Orthorhombic RbAgMnF6 from first principles

The starting structure is that of CsAgInF6 (Imma), with In replaced by Mn, and Cs replaced by Rb.

Method
VASP relaxed the atoms and the lattice in PBE+U, with PBE PAW potentials (F, Mn_pv, Rb_sv, Ag), a 520 eV cutoff, Gaussian smearing of 0.05 eV, U = 3.9 eV on Mn d and 4×4×4 k-points along the computed cell's own vectors. r2SCAN was run once at that geometry, with no U, from the same starting spins. The spins are collinear and spin–orbit coupling is left out, so no moment has an orbital part. An atom's moment is the part within a sphere round it, so the atoms' moments needn't add up to the cell's. In a test, such moments on V to Ni lay typically 0.2 to 0.4 μB from measured ordered moments. In a test, a search of spin orders like the one below ended with antiparallel spins for three in four known antiferromagnets, and with parallel ones for seven in eight ferromagnets.

Computing times, on virtual CPUs of a shared Intel Xeon server
Method | k-points | Work | Runs | Total CPU time
PBE+U (VASP) | 4×4×4 | 1 cell of 18 atoms, relaxed | 5 | 6 h
r2SCAN (VASP) | 4×4×4 | 1 cell of 18 atoms, fixed geometry | 1 | 3.1 h
A total includes any relaxation, mostly from another method's geometry, and further runs for band edges, spin states, other properties or references, whose cells and meshes can differ.

A machine-learned potential finds that the relaxed structure, once disturbed, distorts and gains about 8 meV per atom or more. The atoms moved far, or the cell changed much in shape, as it relaxed. So its bonds may not be those of the starting structure. In a metal, r2SCAN tends to overstate moments. The PBE+U formation energy is against the pure elements, each relaxed by the same method but with no U on Mn. It includes the fitted corrections of Wang et al. (2021) that the Materials Project uses: −0.462 eV for each F and −1.668 eV for each Mn. In a test on known compounds, such values lay typically 0.05 eV per atom from measured enthalpies, and over 0.18 in one case of ten. It doesn't show whether the crystal is stable against other compounds.

Structure
The crystal is orthorhombic, Imma (No. 74), with a = 7.485 Å, b = 7.784 Å, c = 10.322 Å. These and the sites are of the conventional cell, and the computed one has 18 atoms.

Element | Site | Position | Spin moment in PBE+U (μB) | Spin moment in r2SCAN (μB)
F | 4e | 0, 1/4, 0.0378 | −0.01 | 0.01
F | 4e | 0, 1/4, 0.3457 | 0.01 | 0.00
F | 16j | 0.1761, 0.5274, 0.1268 | −0.01 | 0.01
Mn | 4a | 0, 0, 0 | 3.58 | 3.34
Rb | 4e | 0, 1/4, 0.6483 | 0.00 | 0.00
Ag | 4c | 1/4, 1/4, 1/4 | 0.04 | 0.02

Results
Property | Method and value
Net spin moment of the 18-atom cell | PBE+U gives 7.32 μB, r2SCAN gives 7.01 μB
Formation energy | PBE+U gives −2.453 eV/atom
Volume | PBE+U gives 16.71 Å³ per atom

In PBE+U the state given has parallel spins, and no gap or one of under 0.1 eV. Its spins started with sizes of 5 μB on Mn. The crystal was first relaxed from a start with parallel spins, and one other pattern of signs was then tried at that geometry. The first state is the one given. The other had antiparallel spins that cancel, and lay 200 meV per atom of Mn above it. An order that wasn't tried may lie lower. The relaxation kept the symmetry of the atoms and their starting spins. Any distortions of under 0.02 Å were then averaged out.